Monoclinic Sr3In4Ge2 from first principles

The starting structure is a calculated one from the Alexandria database (agm005673543).

Structure relaxed by r2SCAN in our DFT code. Relaxed separately: PBEsol (our DFT code) and the machine-learned potential PET-OMAD-S.

Computing times, on virtual CPUs of a shared AMD EPYC server
Method | k-points | One run
r2SCAN (our DFT code) | 7×7×4 | 1.7 min on 1 CPU
r2SCAN (GPAW) | 7×7×4 | not given
PBEsol (our DFT code) | 7×7×4 | 68 s on 1 CPU
r2SCAN (our DFT code, second run) | 7×7×4 | 71 s on 1 CPU
HSE06 (our DFT code) | 7×7×4 | 52 s on 8 CPUs
PET-OMAD-S | n/a | under 1 s on 1 CPU
One run is the wall time to compute the 9-atom cell from scratch, at fixed geometry with those k-points, plus any analysis of its bands, orbitals and charges, which differs between methods.

The density of states is a broadened average over interpolated bands, and can be 20% or more from the value at the Fermi level itself.

The crystal is monoclinic (C2/m). Its primitive cell in JSON:
{"lattice_angstrom": [[6.1061, -2.3249, 0.0853], [6.1061, 2.3249, 0.0853], [-2.8483, 0.0, 9.0088]], "species": ["Ge", "Ge", "Sr", "Sr", "Sr", "In", "In", "In", "In"], "fractional": [[0.3831, 0.3831, 0.7169], [0.6169, 0.6169, 0.2831], [0.0, 0.0, 0.0], [0.313, 0.313, 0.3617], [0.687, 0.687, 0.6383], [0.0078, 0.0078, 0.3436], [0.9922, 0.9922, 0.6564], [0.2477, 0.2477, 0.9107], [0.7523, 0.7523, 0.0893]]}

Property | r2SCAN | PBEsol | PET-OMAD-S
Formation energy (eV/atom) | −0.569 | −0.484 | −0.487
Volume per atom (Å³) | 28.55 | 27.49 | 27.54
Bulk modulus (GPa) | n/a | 41 | 39
Density of states at E_F (states/eV per atom) | 0.20 | 0.24 | n/a
Shear modulus (GPa) | n/a | 26 | 25
Debye temperature from elasticity (K) | n/a | 232 | 225
Highest phonon at Γ (cm⁻¹) | n/a | 175 | 175

It has no band gap in r2SCAN. It has none in HSE06 either.

At 0 K, PBEsol finds no imaginary vibration at the zone centre.